Relaxed structures: La3NiInS7

In La3NiInS7, one S atom in 14 (site 1 of 3) was replaced by Cl or Sb. All runs used one cell of 24 atoms, in which the atoms and the lattice relaxed.

La3NiInS7 (P63), spin-polarized, not the ground state, relaxed in r2SCAN:
{"group": "P6_3", "cell": {"a": 10.113, "c": 6.39}, "sites": [["In", "2b", "1/3", "2/3", 0.4203], ["La", "6c", 0.1538, 0.3734, 0.9909], ["Ni", "2a", 0, 0, 0.3156], ["S", "2b", "1/3", "2/3", 0.7967], ["S", "6c", 0.081, 0.5645, 0.2553], ["S", "6c", 0.0937, 0.2202, 0.5782]]}

La3NiInS7 (P63), spin-polarized, not the ground state, relaxed in PBEsol:
{"group": "P6_3", "cell": {"a": 9.926, "c": 6.309}, "sites": [["In", "2b", "1/3", "2/3", 0.9166], ["La", "6c", 0.1594, 0.3727, 0.4899], ["Ni", "2a", 0, 0, 0.3216], ["S", "2b", "1/3", "2/3", 0.2965], ["S", "6c", 0.0745, 0.5571, 0.7549], ["S", "6c", 0.095, 0.2181, 0.0789]]}

La3NiInS7 (P63), spin-polarized, not the ground state, relaxed in r2SCAN+rVV10:
{"group": "P6_3", "cell": {"a": 10.05, "c": 6.349}, "sites": [["In", "2b", "1/3", "2/3", 0.9205], ["La", "6c", 0.1578, 0.3736, 0.492], ["Ni", "2a", 0, 0, 0.3129], ["S", "2b", "1/3", "2/3", 0.298], ["S", "6c", 0.0782, 0.5599, 0.7582], ["S", "6c", 0.0961, 0.2221, 0.0746]]}

Cl substituting for S (site 1 of 3) in La3NiInS7 (P63), 1 in 14, spin-polarized, not the ground state, relaxed in r2SCAN:
{"group": "P3", "cell": {"a": 10.182, "c": 6.294}, "sites": [["Cl", "1a", 0, 0, 0.7953], ["In", "1a", 0, 0, 0.3972], ["In", "1c", "2/3", "1/3", 0.9284], ["La", "3d", 0.1143, 0.8061, 0.9985], ["La", "3d", 0.4824, 0.0362, 0.5008], ["Ni", "1b", "1/3", "2/3", 0.3053], ["Ni", "1b", "1/3", "2/3", 0.7981], ["S", "1c", "2/3", "1/3", 0.3096], ["S", "3d", 0.108, 0.5335, 0.0737], ["S", "3d", 0.2008, 0.7611, 0.5719], ["S", "3d", 0.2516, 0.0984, 0.2531], ["S", "3d", 0.4152, 0.2348, 0.7613]]}

Cl substituting for S (site 1 of 3) in La3NiInS7 (P63), 1 in 14, spin-polarized, not the ground state, relaxed in PBEsol:
{"group": "P3", "cell": {"a": 10.138, "c": 6.002}, "sites": [["Cl", "1a", 0, 0, 0.8154], ["In", "1a", 0, 0, 0.4032], ["In", "1b", "1/3", "2/3", 0.9326], ["La", "3d", 0.0331, 0.5577, 0.5108], ["La", "3d", 0.3103, 0.1098, 0.0092], ["Ni", "1c", "2/3", "1/3", 0.2973], ["Ni", "1c", "2/3", "1/3", 0.7931], ["S", "1b", "1/3", "2/3", 0.3289], ["S", "3d", 0.0942, 0.8411, 0.2577], ["S", "3d", 0.1746, 0.4132, 0.7653], ["S", "3d", 0.4409, 0.1964, 0.5516], ["S", "3d", 0.5288, 0.42, 0.0524]]}

Cl substituting for S (site 1 of 3) in La3NiInS7 (P63), 1 in 14, spin-polarized, not the ground state, relaxed in r2SCAN+rVV10:
{"group": "P3", "cell": {"a": 10.163, "c": 6.185}, "sites": [["Cl", "1a", 0, 0, 0.1965], ["In", "1a", 0, 0, 0.599], ["In", "1b", "1/3", "2/3", 0.0698], ["La", "3d", 0.0357, 0.4816, 0.4954], ["La", "3d", 0.308, 0.1944, 0.9974], ["Ni", "1c", "2/3", "1/3", 0.2069], ["Ni", "1c", "2/3", "1/3", 0.7007], ["S", "1b", "1/3", "2/3", 0.6839], ["S", "3d", 0.0987, 0.2526, 0.7426], ["S", "3d", 0.1796, 0.766, 0.2352], ["S", "3d", 0.4378, 0.2391, 0.4373], ["S", "3d", 0.5314, 0.1061, 0.9359]]}

Sb substituting for S (site 1 of 3) in La3NiInS7 (P63), 1 in 14, spin-polarized, not the ground state, relaxed in r2SCAN:
{"group": "P3", "cell": {"a": 10.263, "c": 6.488}, "sites": [["In", "1a", 0, 0, 0.3775], ["In", "1b", "1/3", "2/3", 0.9205], ["La", "3d", 0.0404, 0.5659, 0.4945], ["La", "3d", 0.3073, 0.107, 0.0059], ["Ni", "1c", "2/3", "1/3", 0.331], ["Ni", "1c", "2/3", "1/3", 0.8217], ["S", "1b", "1/3", "2/3", 0.2942], ["S", "3d", 0.0926, 0.8389, 0.2329], ["S", "3d", 0.1752, 0.4214, 0.7479], ["S", "3d", 0.4509, 0.2044, 0.5887], ["S", "3d", 0.5361, 0.418, 0.0924], ["Sb", "1a", 0, 0, 0.7797]]}

Sb substituting for S (site 1 of 3) in La3NiInS7 (P63), 1 in 14, spin-polarized, not the ground state, relaxed in PBEsol (doubtful):
{"group": "P3", "cell": {"a": 10.068, "c": 6.418}, "sites": [["In", "1b", "1/3", "2/3", 0.3707], ["In", "1c", "2/3", "1/3", 0.9159], ["La", "3d", 0.1364, 0.36, 0.005], ["La", "3d", 0.3738, 0.2293, 0.4934], ["Ni", "1a", 0, 0, 0.3394], ["Ni", "1a", 0, 0, 0.8315], ["S", "1c", "2/3", "1/3", 0.2931], ["S", "3d", 0.0732, 0.5692, 0.2297], ["S", "3d", 0.0857, 0.2115, 0.5928], ["S", "3d", 0.2117, 0.1284, 0.0961], ["S", "3d", 0.5068, 0.0823, 0.7451], ["Sb", "1b", "1/3", "2/3", 0.7746]]}

Sb substituting for S (site 1 of 3) in La3NiInS7 (P63), 1 in 14, spin-polarized, not the ground state, relaxed in r2SCAN+rVV10:
{"group": "P3", "cell": {"a": 10.212, "c": 6.428}, "sites": [["In", "1b", "1/3", "2/3", 0.6216], ["In", "1c", "2/3", "1/3", 0.0782], ["La", "3d", 0.1341, 0.7744, 0.9915], ["La", "3d", 0.3735, 0.1429, 0.5035], ["Ni", "1a", 0, 0, 0.1816], ["Ni", "1a", 0, 0, 0.6731], ["S", "1c", "2/3", "1/3", 0.7025], ["S", "3d", 0.0774, 0.5056, 0.7632], ["S", "3d", 0.0873, 0.8698, 0.417], ["S", "3d", 0.2171, 0.0852, 0.9136], ["S", "3d", 0.5091, 0.4233, 0.2492], ["Sb", "1b", "1/3", "2/3", 0.2174]]}
